Relaxed structures: In4TeSeS2

Biaxial strain was applied to In4TeSeS2 in the (001) plane. Positive strain is tensile. Indices refer to the conventional cell of the ordered crystal (Pm). The atoms and the rest of the lattice relaxed, so that the only stress is the imposed one.

In4TeSeS2 (Pm), -0.75% biaxial strain in the (001) plane, relaxed in PBEsol (VASP):
{"group": "Pm", "cell": {"a": 4.567, "b": 4.081, "c": 11.018, "beta": 90.47}, "sites": [["In", "1a", 0.0493, 0, 0.8799], ["In", "1a", 0.8708, 0, 0.1238], ["In", "1b", 0.404, 0.5, 0.3762], ["In", "1b", 0.65, 0.5, 0.6086], ["S", "1a", 0.9889, 0, 0.6485], ["S", "1b", 0.5234, 0.5, 0.1532], ["Se", "1a", 0.0232, 0, 0.3548], ["Te", "1b", 0.4904, 0.5, 0.8551]]}

In4TeSeS2 (Pm), -1.5% biaxial strain in the (001) plane, relaxed in PBEsol (VASP):
{"group": "Pm", "cell": {"a": 4.532, "b": 4.05, "c": 11.058, "beta": 90.42}, "sites": [["In", "1a", 0.0437, 0, 0.88], ["In", "1a", 0.8738, 0, 0.1242], ["In", "1b", 0.407, 0.5, 0.3762], ["In", "1b", 0.6497, 0.5, 0.6084], ["S", "1a", 0.9942, 0, 0.6483], ["S", "1b", 0.5194, 0.5, 0.153], ["Se", "1a", 0.0196, 0, 0.3552], ["Te", "1b", 0.4927, 0.5, 0.8548]]}

In4TeSeS2 (Pm), -2.25% biaxial strain in the (001) plane, relaxed in PBEsol (VASP):
{"group": "Pm", "cell": {"a": 4.498, "b": 4.019, "c": 11.1, "beta": 90.38}, "sites": [["In", "1a", 0.0378, 0, 0.8801], ["In", "1a", 0.8772, 0, 0.1246], ["In", "1b", 0.4102, 0.5, 0.3761], ["In", "1b", 0.6491, 0.5, 0.6082], ["S", "1a", 0.9993, 0, 0.6483], ["S", "1b", 0.5157, 0.5, 0.1529], ["Se", "1a", 0.0162, 0, 0.3555], ["Te", "1b", 0.4945, 0.5, 0.8544]]}

In4TeSeS2 (Pm), -2.25% biaxial strain in the (001) plane, other dimensions held, relaxed in PBEsol (VASP):
{"group": "Pm", "cell": {"a": 4.498, "b": 4.019, "c": 10.98, "beta": 90.51}, "sites": [["In", "1a", 0.0439, 0, 0.8801], ["In", "1a", 0.8741, 0, 0.1244], ["In", "1b", 0.4059, 0.5, 0.3761], ["In", "1b", 0.6511, 0.5, 0.6082], ["S", "1a", 0.0018, 0, 0.6473], ["S", "1b", 0.5125, 0.5, 0.1515], ["Se", "1a", 0.0129, 0, 0.3568], ["Te", "1b", 0.4977, 0.5, 0.8556]]}
